Relaxed structures: Cu

The outermost plane of Cu on both faces of a (110) film of Cu was replaced by Ni, Pd or Au. The film has 7 atoms in its cell. They relaxed, at the in-plane lattice that an earlier step gave it.

A (110) film of Cu, about 9 Å thick, relaxed in PBEsol:
7
Lattice="2.5203 0 0 0 3.5642 0 0 0 20.5476" pbc="T T F"
Cu 1.26 1.782 6.58
Cu 0 0 7.718
Cu 1.26 1.782 9.024
Cu 0 0 10.274
Cu 1.26 1.782 11.523
Cu 0 0 12.83
Cu 1.26 1.782 13.968

A (110) film of Cu, about 9 Å thick, with Ni for the outermost Cu, spin-polarized, relaxed in PBEsol:
7
Lattice="2.5203 0 0 0 3.5642 0 0 0 20.3881" pbc="T T F"
Ni 1.26 1.782 6.576
Cu 0 0 7.624
Cu 1.26 1.782 8.953
Cu 0 0 10.194
Cu 1.26 1.782 11.435
Cu 0 0 12.764
Ni 1.26 1.782 13.812

A (110) film of Cu, about 9 Å thick, with Pd for the outermost Cu, relaxed in PBEsol:
7
Lattice="2.5203 0 0 0 3.5642 0 0 0 20.3881" pbc="T T F"
Pd 1.26 1.782 6.351
Cu 0 0 7.681
Cu 1.26 1.782 8.94
Cu 0 0 10.194
Cu 1.26 1.782 11.448
Cu 0 0 12.707
Pd 1.26 1.782 14.037

A (110) film of Cu, about 9 Å thick, with Au for the outermost Cu, relaxed in PBEsol:
7
Lattice="2.5203 0 0 0 3.5642 0 0 0 20.3881" pbc="T T F"
Au 1.26 1.782 6.209
Cu 0 0 7.682
Cu 1.26 1.782 8.947
Cu 0 0 10.194
Cu 1.26 1.782 11.441
Cu 0 0 12.706
Au 1.26 1.782 14.179
